Relaxed structures: InAlGa2N3P

Biaxial strain was applied to InAlGa2N3P in the (001) plane. Positive strain is tensile. Indices refer to the conventional cell of the ordered crystal (Pm). The atoms and the rest of the lattice relaxed, so that the only stress is the imposed one.

InAlGa2N3P (Pm), relaxed in r2SCAN (our DFT code):
{"group": "Pm", "cell": {"a": 5.626, "b": 3.431, "c": 5.888, "beta": 91.19}, "sites": [["Al", "1b", 0.555, 0.5, 0.1694], ["Ga", "1a", 0.4826, 0, 0.6626], ["Ga", "1a", 0.978, 0, 0.3609], ["In", "1b", 0.9828, 0.5, 0.8038], ["N", "1a", 0.1346, 0, 0.6523], ["N", "1a", 0.6289, 0, 0.3353], ["N", "1b", 0.5946, 0.5, 0.8317], ["P", "1b", 0.1435, 0.5, 0.184]]}

InAlGa2N3P (Pm), relaxed in PBE (our DFT code):
{"group": "Pm", "cell": {"a": 5.682, "b": 3.46, "c": 5.951, "beta": 91.16}, "sites": [["Al", "1b", 0.5556, 0.5, 0.1688], ["Ga", "1a", 0.4825, 0, 0.6629], ["Ga", "1a", 0.9776, 0, 0.3609], ["In", "1b", 0.9827, 0.5, 0.8052], ["N", "1a", 0.1336, 0, 0.6524], ["N", "1a", 0.6286, 0, 0.3335], ["N", "1b", 0.5948, 0.5, 0.8325], ["P", "1b", 0.1447, 0.5, 0.1838]]}

InAlGa2N3P (Pm), relaxed in RPBE (VASP):
{"group": "Pm", "cell": {"a": 5.723, "b": 3.487, "c": 6.001, "beta": 91.2}, "sites": [["Al", "1b", 0.5549, 0.5, 0.1688], ["Ga", "1a", 0.4821, 0, 0.6633], ["Ga", "1a", 0.9783, 0, 0.3603], ["In", "1b", 0.9833, 0.5, 0.806], ["N", "1a", 0.1328, 0, 0.652], ["N", "1a", 0.6289, 0, 0.332], ["N", "1b", 0.595, 0.5, 0.8336], ["P", "1b", 0.1446, 0.5, 0.184]]}

InAlGa2N3P (Pm), relaxed in LDA (CP2K):
{"group": "Pm", "cell": {"a": 5.601, "b": 3.401, "c": 5.848, "beta": 91.06}, "sites": [["Al", "1b", 0.5558, 0.5, 0.1688], ["Ga", "1a", 0.483, 0, 0.6621], ["Ga", "1a", 0.977, 0, 0.3612], ["In", "1b", 0.9817, 0.5, 0.8053], ["N", "1a", 0.1347, 0, 0.6526], ["N", "1a", 0.628, 0, 0.335], ["N", "1b", 0.5945, 0.5, 0.8312], ["P", "1b", 0.1451, 0.5, 0.1838]]}

InAlGa2N3P (Pm), -1% biaxial strain in the (001) plane, relaxed in r2SCAN (our DFT code):
{"group": "Pm", "cell": {"a": 5.572, "b": 3.395, "c": 5.932, "beta": 91.12}, "sites": [["Al", "1b", 0.556, 0.5, 0.17], ["Ga", "1a", 0.4837, 0, 0.6628], ["Ga", "1a", 0.9785, 0, 0.3617], ["In", "1b", 0.983, 0.5, 0.8045], ["N", "1a", 0.1346, 0, 0.6501], ["N", "1a", 0.628, 0, 0.3367], ["N", "1b", 0.5936, 0.5, 0.8328], ["P", "1b", 0.1426, 0.5, 0.1813]]}

InAlGa2N3P (Pm), -1% biaxial strain in the (001) plane, relaxed in PBE (our DFT code):
{"group": "Pm", "cell": {"a": 5.624, "b": 3.425, "c": 5.995, "beta": 91.09}, "sites": [["Al", "1b", 0.5567, 0.5, 0.1694], ["Ga", "1a", 0.4835, 0, 0.6632], ["Ga", "1a", 0.9783, 0, 0.3617], ["In", "1b", 0.9829, 0.5, 0.8057], ["N", "1a", 0.1335, 0, 0.6503], ["N", "1a", 0.6276, 0, 0.335], ["N", "1b", 0.5937, 0.5, 0.8335], ["P", "1b", 0.1438, 0.5, 0.1812]]}

InAlGa2N3P (Pm), -1% biaxial strain in the (001) plane, relaxed in RPBE (VASP):
{"group": "Pm", "cell": {"a": 5.667, "b": 3.452, "c": 6.043, "beta": 91.14}, "sites": [["Al", "1b", 0.556, 0.5, 0.1695], ["Ga", "1a", 0.483, 0, 0.6638], ["Ga", "1a", 0.9788, 0, 0.361], ["In", "1b", 0.9835, 0.5, 0.8064], ["N", "1a", 0.1328, 0, 0.65], ["N", "1a", 0.628, 0, 0.3334], ["N", "1b", 0.594, 0.5, 0.8345], ["P", "1b", 0.1438, 0.5, 0.1815]]}

InAlGa2N3P (Pm), -1% biaxial strain in the (001) plane, relaxed in LDA (CP2K):
{"group": "Pm", "cell": {"a": 5.544, "b": 3.369, "c": 5.892, "beta": 90.98}, "sites": [["Al", "1b", 0.557, 0.5, 0.1694], ["Ga", "1a", 0.484, 0, 0.6624], ["Ga", "1a", 0.9777, 0, 0.3618], ["In", "1b", 0.9821, 0.5, 0.8058], ["N", "1a", 0.1346, 0, 0.6505], ["N", "1a", 0.627, 0, 0.3365], ["N", "1b", 0.5934, 0.5, 0.8324], ["P", "1b", 0.1443, 0.5, 0.1812]]}

InAlGa2N3P (Pm), -2% biaxial strain in the (001) plane, relaxed in r2SCAN (our DFT code):
{"group": "Pm", "cell": {"a": 5.515, "b": 3.361, "c": 5.979, "beta": 91.03}, "sites": [["Al", "1b", 0.5573, 0.5, 0.1706], ["Ga", "1a", 0.4849, 0, 0.6631], ["Ga", "1a", 0.9791, 0, 0.3626], ["In", "1b", 0.9834, 0.5, 0.8051], ["N", "1a", 0.1344, 0, 0.6479], ["N", "1a", 0.6268, 0, 0.3382], ["N", "1b", 0.5924, 0.5, 0.8338], ["P", "1b", 0.1416, 0.5, 0.1787]]}

InAlGa2N3P (Pm), -2% biaxial strain in the (001) plane, relaxed in PBE (our DFT code):
{"group": "Pm", "cell": {"a": 5.568, "b": 3.391, "c": 6.041, "beta": 91.0}, "sites": [["Al", "1b", 0.5579, 0.5, 0.1701], ["Ga", "1a", 0.4846, 0, 0.6635], ["Ga", "1a", 0.979, 0, 0.3625], ["In", "1b", 0.9833, 0.5, 0.8062], ["N", "1a", 0.1334, 0, 0.6482], ["N", "1a", 0.6265, 0, 0.3365], ["N", "1b", 0.5925, 0.5, 0.8345], ["P", "1b", 0.1428, 0.5, 0.1785]]}

InAlGa2N3P (Pm), -2% biaxial strain in the (001) plane, relaxed in RPBE (VASP):
{"group": "Pm", "cell": {"a": 5.609, "b": 3.417, "c": 6.087, "beta": 91.06}, "sites": [["Al", "1b", 0.5571, 0.5, 0.1702], ["Ga", "1a", 0.4841, 0, 0.6641], ["Ga", "1a", 0.9795, 0, 0.3617], ["In", "1b", 0.9838, 0.5, 0.8068], ["N", "1a", 0.1328, 0, 0.6478], ["N", "1a", 0.627, 0, 0.3349], ["N", "1b", 0.5929, 0.5, 0.8355], ["P", "1b", 0.1429, 0.5, 0.1788]]}

InAlGa2N3P (Pm), -2% biaxial strain in the (001) plane, relaxed in LDA (CP2K):
{"group": "Pm", "cell": {"a": 5.488, "b": 3.335, "c": 5.939, "beta": 90.88}, "sites": [["Al", "1b", 0.5583, 0.5, 0.17], ["Ga", "1a", 0.4852, 0, 0.6626], ["Ga", "1a", 0.9784, 0, 0.3626], ["In", "1b", 0.9825, 0.5, 0.8064], ["N", "1a", 0.1344, 0, 0.6482], ["N", "1a", 0.6258, 0, 0.338], ["N", "1b", 0.5921, 0.5, 0.8336], ["P", "1b", 0.1433, 0.5, 0.1785]]}

InAlGa2N3P (Pm), -3% biaxial strain in the (001) plane, relaxed in r2SCAN (our DFT code):
{"group": "Pm", "cell": {"a": 5.459, "b": 3.326, "c": 6.03, "beta": 90.94}, "sites": [["Al", "1b", 0.5588, 0.5, 0.1711], ["Ga", "1a", 0.4862, 0, 0.6632], ["Ga", "1a", 0.9797, 0, 0.3637], ["In", "1b", 0.9839, 0.5, 0.8058], ["N", "1a", 0.1341, 0, 0.6457], ["N", "1a", 0.6256, 0, 0.3397], ["N", "1b", 0.5911, 0.5, 0.8348], ["P", "1b", 0.1405, 0.5, 0.176]]}

InAlGa2N3P (Pm), -3% biaxial strain in the (001) plane, relaxed in PBE (our DFT code):
{"group": "Pm", "cell": {"a": 5.511, "b": 3.356, "c": 6.089, "beta": 90.89}, "sites": [["Al", "1b", 0.5592, 0.5, 0.1709], ["Ga", "1a", 0.4858, 0, 0.6637], ["Ga", "1a", 0.9798, 0, 0.3633], ["In", "1b", 0.9838, 0.5, 0.8067], ["N", "1a", 0.1332, 0, 0.646], ["N", "1a", 0.6253, 0, 0.3381], ["N", "1b", 0.5913, 0.5, 0.8355], ["P", "1b", 0.1417, 0.5, 0.1758]]}

InAlGa2N3P (Pm), -3% biaxial strain in the (001) plane, relaxed in RPBE (VASP):
{"group": "Pm", "cell": {"a": 5.552, "b": 3.382, "c": 6.133, "beta": 90.97}, "sites": [["Al", "1b", 0.5584, 0.5, 0.1711], ["Ga", "1a", 0.4853, 0, 0.6644], ["Ga", "1a", 0.9802, 0, 0.3625], ["In", "1b", 0.9842, 0.5, 0.8073], ["N", "1a", 0.1326, 0, 0.6457], ["N", "1a", 0.6259, 0, 0.3366], ["N", "1b", 0.5916, 0.5, 0.8364], ["P", "1b", 0.1417, 0.5, 0.1761]]}

InAlGa2N3P (Pm), -3% biaxial strain in the (001) plane, relaxed in LDA (CP2K):
{"group": "Pm", "cell": {"a": 5.432, "b": 3.301, "c": 5.988, "beta": 90.78}, "sites": [["Al", "1b", 0.5596, 0.5, 0.1706], ["Ga", "1a", 0.4864, 0, 0.6627], ["Ga", "1a", 0.9793, 0, 0.3634], ["In", "1b", 0.983, 0.5, 0.8071], ["N", "1a", 0.1341, 0, 0.646], ["N", "1a", 0.6246, 0, 0.3396], ["N", "1b", 0.5907, 0.5, 0.8348], ["P", "1b", 0.1423, 0.5, 0.1758]]}

InAlGa2N3P (Pm), -3% biaxial strain in the (001) plane, other dimensions held, relaxed in r2SCAN (our DFT code):
{"group": "Pm", "cell": {"a": 5.459, "b": 3.326, "c": 5.89, "beta": 91.13}, "sites": [["Al", "1b", 0.5589, 0.5, 0.1699], ["Ga", "1a", 0.4851, 0, 0.6624], ["Ga", "1a", 0.9783, 0, 0.3621], ["In", "1b", 0.9824, 0.5, 0.805], ["N", "1a", 0.1351, 0, 0.6488], ["N", "1a", 0.6256, 0, 0.3387], ["N", "1b", 0.5914, 0.5, 0.8338], ["P", "1b", 0.1433, 0.5, 0.1793]]}

InAlGa2N3P (Pm), -3% biaxial strain in the (001) plane, other dimensions held, relaxed in PBE (our DFT code):
{"group": "Pm", "cell": {"a": 5.511, "b": 3.356, "c": 5.952, "beta": 91.13}, "sites": [["Al", "1b", 0.5595, 0.5, 0.1693], ["Ga", "1a", 0.485, 0, 0.6626], ["Ga", "1a", 0.978, 0, 0.3622], ["In", "1b", 0.9823, 0.5, 0.8062], ["N", "1a", 0.1341, 0, 0.6491], ["N", "1a", 0.6251, 0, 0.3371], ["N", "1b", 0.5915, 0.5, 0.8343], ["P", "1b", 0.1444, 0.5, 0.1792]]}

InAlGa2N3P (Pm), -3% biaxial strain in the (001) plane, other dimensions held, relaxed in RPBE (VASP):
{"group": "Pm", "cell": {"a": 5.552, "b": 3.382, "c": 6.0, "beta": 91.22}, "sites": [["Al", "1b", 0.5587, 0.5, 0.1695], ["Ga", "1a", 0.4846, 0, 0.6631], ["Ga", "1a", 0.9786, 0, 0.3615], ["In", "1b", 0.9829, 0.5, 0.8067], ["N", "1a", 0.1336, 0, 0.6487], ["N", "1a", 0.6256, 0, 0.3359], ["N", "1b", 0.5919, 0.5, 0.8352], ["P", "1b", 0.1442, 0.5, 0.1795]]}

InAlGa2N3P (Pm), -3% biaxial strain in the (001) plane, other dimensions held, relaxed in LDA (CP2K):
{"group": "Pm", "cell": {"a": 5.432, "b": 3.301, "c": 5.845, "beta": 90.99}, "sites": [["Al", "1b", 0.5601, 0.5, 0.1691], ["Ga", "1a", 0.4853, 0, 0.6619], ["Ga", "1a", 0.9773, 0, 0.3621], ["In", "1b", 0.9813, 0.5, 0.8067], ["N", "1a", 0.135, 0, 0.6492], ["N", "1a", 0.6245, 0, 0.338], ["N", "1b", 0.5909, 0.5, 0.8335], ["P", "1b", 0.1455, 0.5, 0.1795]]}
